Relaxed structures: CrRh2

In CrRh2, every Cr atom was replaced by V, Nb, Mo or W. Each began in the structure of CrRh2, and the atoms and the lattice relaxed within its symmetry.

CrRh2 (I4/mmm), relaxed in PBEsol (our DFT code):
{"group": "I4/mmm", "cell": {"a": 2.651, "c": 10.922}, "sites": [["Cr", "2a", 0, 0, 0], ["Rh", "4e", 0, 0, 0.343]]}

CrRh2 (I4/mmm), relaxed in AM05 (VASP):
{"group": "I4/mmm", "cell": {"a": 2.642, "c": 10.88}, "sites": [["Cr", "2a", 0, 0, 0], ["Rh", "4e", 0, 0, 0.3431]]}

CrRh2 (I4/mmm), relaxed in TM (VASP):
{"group": "I4/mmm", "cell": {"a": 2.663, "c": 10.959}, "sites": [["Cr", "2a", 0, 0, 0], ["Rh", "4e", 0, 0, 0.3428]]}

CrRh2 (I4/mmm), relaxed in HSE12s (our DFT code):
{"group": "I4/mmm", "cell": {"a": 2.63, "c": 11.014}, "sites": [["Cr", "2a", 0, 0, 0], ["Rh", "4e", 0, 0, 0.3429]]}

CrRh2 (I4/mmm), relaxed in HSE06 (our DFT code):
{"group": "I4/mmm", "cell": {"a": 2.64, "c": 10.984}, "sites": [["Cr", "2a", 0, 0, 0], ["Rh", "4e", 0, 0, 0.3431]]}

VRh2 (I4/mmm), relaxed in PBEsol (our DFT code):
{"group": "I4/mmm", "cell": {"a": 2.689, "c": 11.046}, "sites": [["Rh", "4e", 0, 0, 0.341], ["V", "2a", 0, 0, 0]]}

VRh2 (I4/mmm), relaxed in AM05 (VASP):
{"group": "I4/mmm", "cell": {"a": 2.681, "c": 11.048}, "sites": [["Rh", "4e", 0, 0, 0.3404], ["V", "2a", 0, 0, 0]]}

VRh2 (I4/mmm), relaxed in TM (VASP):
{"group": "I4/mmm", "cell": {"a": 2.704, "c": 11.123}, "sites": [["Rh", "4e", 0, 0, 0.3403], ["V", "2a", 0, 0, 0]]}

VRh2 (I4/mmm), relaxed in HSE06 (our DFT code):
{"group": "I4/mmm", "cell": {"a": 2.682, "c": 11.119}, "sites": [["Rh", "4e", 0, 0, 0.3414], ["V", "2a", 0, 0, 0]]}

NbRh2 (I4/mmm), relaxed in r2SCAN (our DFT code):
{"group": "I4/mmm", "cell": {"a": 2.798, "c": 11.552}, "sites": [["Nb", "2a", 0, 0, 0], ["Rh", "4e", 0, 0, 0.3342]]}

NbRh2 (I4/mmm), relaxed in PBEsol (our DFT code):
{"group": "I4/mmm", "cell": {"a": 2.776, "c": 11.507}, "sites": [["Nb", "2a", 0, 0, 0], ["Rh", "4e", 0, 0, 0.3336]]}

NbRh2 (I4/mmm), relaxed in AM05 (VASP):
{"group": "I4/mmm", "cell": {"a": 2.775, "c": 11.515}, "sites": [["Nb", "2a", 0, 0, 0], ["Rh", "4e", 0, 0, 0.3328]]}

NbRh2 (I4/mmm), relaxed in TM (VASP):
{"group": "I4/mmm", "cell": {"a": 2.79, "c": 11.562}, "sites": [["Nb", "2a", 0, 0, 0], ["Rh", "4e", 0, 0, 0.3334]]}

NbRh2 (I4/mmm), relaxed in HSE06 (our DFT code):
{"group": "I4/mmm", "cell": {"a": 2.785, "c": 11.499}, "sites": [["Nb", "2a", 0, 0, 0], ["Rh", "4e", 0, 0, 0.3349]]}

MoRh2 (I4/mmm), relaxed in PBEsol (our DFT code):
{"group": "I4/mmm", "cell": {"a": 2.731, "c": 11.33}, "sites": [["Mo", "2a", 0, 0, 0], ["Rh", "4e", 0, 0, 0.3371]]}

MoRh2 (I4/mmm), relaxed in AM05 (VASP):
{"group": "I4/mmm", "cell": {"a": 2.724, "c": 11.296}, "sites": [["Mo", "2a", 0, 0, 0], ["Rh", "4e", 0, 0, 0.337]]}

MoRh2 (I4/mmm), relaxed in TM (VASP):
{"group": "I4/mmm", "cell": {"a": 2.744, "c": 11.397}, "sites": [["Mo", "2a", 0, 0, 0], ["Rh", "4e", 0, 0, 0.3365]]}

MoRh2 (I4/mmm), relaxed in HSE06 (our DFT code):
{"group": "I4/mmm", "cell": {"a": 2.725, "c": 11.355}, "sites": [["Mo", "2a", 0, 0, 0], ["Rh", "4e", 0, 0, 0.3375]]}

WRh2 (I4/mmm), relaxed in PBEsol (our DFT code):
{"group": "I4/mmm", "cell": {"a": 2.749, "c": 11.307}, "sites": [["Rh", "4e", 0, 0, 0.3377], ["W", "2a", 0, 0, 0]]}

WRh2 (I4/mmm), relaxed in AM05 (VASP):
{"group": "I4/mmm", "cell": {"a": 2.738, "c": 11.262}, "sites": [["Rh", "4e", 0, 0, 0.3379], ["W", "2a", 0, 0, 0]]}

WRh2 (I4/mmm), relaxed in TM (VASP):
{"group": "I4/mmm", "cell": {"a": 2.761, "c": 11.366}, "sites": [["Rh", "4e", 0, 0, 0.3372], ["W", "2a", 0, 0, 0]]}

WRh2 (I4/mmm), relaxed in HSE12s (our DFT code):
{"group": "I4/mmm", "cell": {"a": 2.733, "c": 11.347}, "sites": [["Rh", "4e", 0, 0, 0.3379], ["W", "2a", 0, 0, 0]]}

WRh2 (I4/mmm), relaxed in HSE06 (our DFT code):
{"group": "I4/mmm", "cell": {"a": 2.742, "c": 11.367}, "sites": [["Rh", "4e", 0, 0, 0.3377], ["W", "2a", 0, 0, 0]]}

VRh2 (I4/mmm), held on the lattice of CrRh2, relaxed in r2SCAN (our DFT code):
{"group": "I4/mmm", "cell": {"a": 2.666, "c": 10.965}, "sites": [["Rh", "4e", 0, 0, 0.341], ["V", "2a", 0, 0, 0]]}

VRh2 (I4/mmm), held on the lattice of CrRh2, relaxed in PBEsol (our DFT code):
{"group": "I4/mmm", "cell": {"a": 2.651, "c": 10.922}, "sites": [["Rh", "4e", 0, 0, 0.3404], ["V", "2a", 0, 0, 0]]}

VRh2 (I4/mmm), held on the lattice of CrRh2, relaxed in AM05 (VASP):
{"group": "I4/mmm", "cell": {"a": 2.642, "c": 10.88}, "sites": [["Rh", "4e", 0, 0, 0.3398], ["V", "2a", 0, 0, 0]]}

VRh2 (I4/mmm), held on the lattice of CrRh2, relaxed in TM (VASP):
{"group": "I4/mmm", "cell": {"a": 2.663, "c": 10.959}, "sites": [["Rh", "4e", 0, 0, 0.3398], ["V", "2a", 0, 0, 0]]}

VRh2 (I4/mmm), held on the lattice of CrRh2, relaxed in HSE06 (our DFT code):
{"group": "I4/mmm", "cell": {"a": 2.639, "c": 10.985}, "sites": [["Rh", "4e", 0, 0, 0.3408], ["V", "2a", 0, 0, 0]]}
